Relaxed structures: Mn3Pt2Fe3

Hydrostatic pressure was applied to Mn3Pt2Fe3. The atoms and the lattice relaxed at each pressure.

Mn3Pt2Fe3 (R-3m), spin-polarized, not the ground state, unstable to distortion according to a learned potential, relaxed in PBEsol:
{"group": "R-3m", "cell": {"a": 4.133, "c": 20.48}, "sites": [["Fe", "3a", 0, 0, 0], ["Fe", "6c", 0, 0, 0.3743], ["Mn", "3b", 0, 0, 0.5], ["Mn", "6c", 0, 0, 0.1262], ["Pt", "6c", 0, 0, 0.25]]}

Mn3Pt2Fe3 (R-3m), at 1.5 GPa, spin-polarized, not the ground state, relaxed in PBEsol:
{"group": "R-3m", "cell": {"a": 4.123, "c": 20.427}, "sites": [["Fe", "3a", 0, 0, 0], ["Fe", "6c", 0, 0, 0.3743], ["Mn", "3b", 0, 0, 0.5], ["Mn", "6c", 0, 0, 0.1262], ["Pt", "6c", 0, 0, 0.25]]}

Mn3Pt2Fe3 (R-3m), at 3 GPa, spin-polarized, not the ground state, relaxed in PBEsol:
{"group": "R-3m", "cell": {"a": 4.114, "c": 20.36}, "sites": [["Fe", "3a", 0, 0, 0], ["Fe", "6c", 0, 0, 0.3743], ["Mn", "3b", 0, 0, 0.5], ["Mn", "6c", 0, 0, 0.1261], ["Pt", "6c", 0, 0, 0.25]]}

Mn3Pt2Fe3 (R-3m), at 4.5 GPa, spin-polarized, not the ground state, relaxed in PBEsol:
{"group": "R-3m", "cell": {"a": 4.105, "c": 20.302}, "sites": [["Fe", "3a", 0, 0, 0], ["Fe", "6c", 0, 0, 0.3743], ["Mn", "3b", 0, 0, 0.5], ["Mn", "6c", 0, 0, 0.1261], ["Pt", "6c", 0, 0, 0.25]]}
